Relaxed structures: TbGa6

In TbGa6, one Ga atom in 24 (5-fold site) was replaced by Al or Si. All runs used one cell of 28 atoms, in which the atoms and the lattice relaxed.

TbGa6 (P4/nbm), spin-polarized, relaxed in PBEsol:
{"group": "P4/nbm", "origin": 2, "cell": {"a": 5.847, "c": 7.549}, "sites": [["Ga", "4g", 0.25, 0.25, 0.1605], ["Ga", "8m", 0.0703, 0.5703, 0.3522], ["Tb", "2c", 0.25, 0.75, 0]]}

TbGa6 (P4/nbm), spin-polarized, relaxed in r2SCAN:
{"group": "P4/nbm", "origin": 2, "cell": {"a": 5.917, "c": 7.545}, "sites": [["Ga", "4g", 0.25, 0.25, 0.1611], ["Ga", "8m", 0.0643, 0.5643, 0.3505], ["Tb", "2c", 0.25, 0.75, 0]]}

Al substituting for Ga (5-fold site) in TbGa6 (P4/nbm), 1 in 24, spin-polarized, relaxed in PBEsol:
{"group": "I4", "cell": {"a": 8.282, "c": 15.1}, "sites": [["Al", "2a", 0, 0, 0.0817], ["Ga", "2a", 0, 0, 0.4192], ["Ga", "2a", 0, 0, 0.58], ["Ga", "2a", 0, 0, 0.9201], ["Ga", "4b", 0, 0.5, 0.0798], ["Ga", "4b", 0, 0.5, 0.4194], ["Ga", "8c", 0.067, 0.7494, 0.6757], ["Ga", "8c", 0.0698, 0.7483, 0.1764], ["Ga", "8c", 0.0706, 0.2508, 0.324], ["Ga", "8c", 0.0713, 0.2493, 0.824], ["Tb", "8c", 0.2492, 0.2492, 0.5]]}

Si substituting for Ga (5-fold site) in TbGa6 (P4/nbm), 1 in 24, spin-polarized, relaxed in PBEsol:
{"group": "I4", "cell": {"a": 8.277, "c": 15.024}, "sites": [["Ga", "2a", 0, 0, 0.4199], ["Ga", "2a", 0, 0, 0.5809], ["Ga", "2a", 0, 0, 0.9191], ["Ga", "4b", 0, 0.5, 0.0808], ["Ga", "4b", 0, 0.5, 0.4196], ["Ga", "8c", 0.0703, 0.2516, 0.8235], ["Ga", "8c", 0.0708, 0.2492, 0.3241], ["Ga", "8c", 0.0732, 0.7498, 0.1762], ["Ga", "8c", 0.0745, 0.7507, 0.6761], ["Si", "2a", 0, 0, 0.0798], ["Tb", "8c", 0.2482, 0.7517, 0.0001]]}
